TiNiC2 (P4/nmm)

TiNiC2 was modelled from ScNiC2 (P4/nmm) by replacing Sc by Ti.

Structure relaxed by r2SCAN in a DFT program. Relaxed separately: the hybrid HSE06, PBEsol and the machine-learned potential PET-OMat-S.

Computing times, on virtual CPUs of a shared AMD EPYC server
Method | k-points | One run
r2SCAN | 12×12×6 | 64 s on 1 CPU
PBEsol | 12×12×6 | 42 s on 1 CPU
r2SCAN (second run) | 12×12×6 | 38 s on 1 CPU
HSE06 | 11×11×6 | 62 s on 6 CPUs
PET-OMat-S | n/a | under 1 s on 1 CPU
One run is the wall time to compute the 8-atom cell from scratch, at fixed geometry with those k-points, plus any analysis of its bands, orbitals and charges, which differs between methods.

The properties listed below are for a state with no moment on Ni. The formation energy's elemental references include diamond-cubic C. HSE06 tends to make a metal's bands too wide and its moments too large, so a GGA is often nearer to measurement. The density of states is a broadened average over interpolated bands, and can be 20% or more from the value at the Fermi level itself.

Formation energy (eV/atom): r2SCAN gives −0.262, HSE06 gives −0.182, PBEsol gives −0.232, PET-OMat-S gives −0.160
Volume per atom (Å³): r2SCAN gives 9.31, HSE06 gives 9.16, PBEsol gives 9.14, PET-OMat-S gives 9.41
Bulk modulus (GPa): PET-OMat-S gives 203
Density of states at E_F (states/eV per atom): r2SCAN gives 0.40, HSE06 gives 0.25, PBEsol gives 0.41
Highest phonon at Γ (cm⁻¹): HSE06 gives 1368, PBEsol gives 1316, PET-OMat-S gives 1294

It has no band gap in r2SCAN, and the states at the Fermi level are mainly Ti d and Ni d. It has none in HSE06 either.

At 0 K, r2SCAN finds a vibration that is very soft or unstable.

The crystal is tetragonal (P4/nmm). Its primitive cell in POSCAR format:
TiNiC2
1.0
3.2425 0 0
0 3.2425 0
0 0 7.0826
C Ti Ni
4 2 2
Direct
0.5 0 0.6376
0 0.5 0.3624
0.5 0 0.833
0 0.5 0.167
0.5 0 0.3534
0 0.5 0.6466
0 0 0
0.5 0.5 0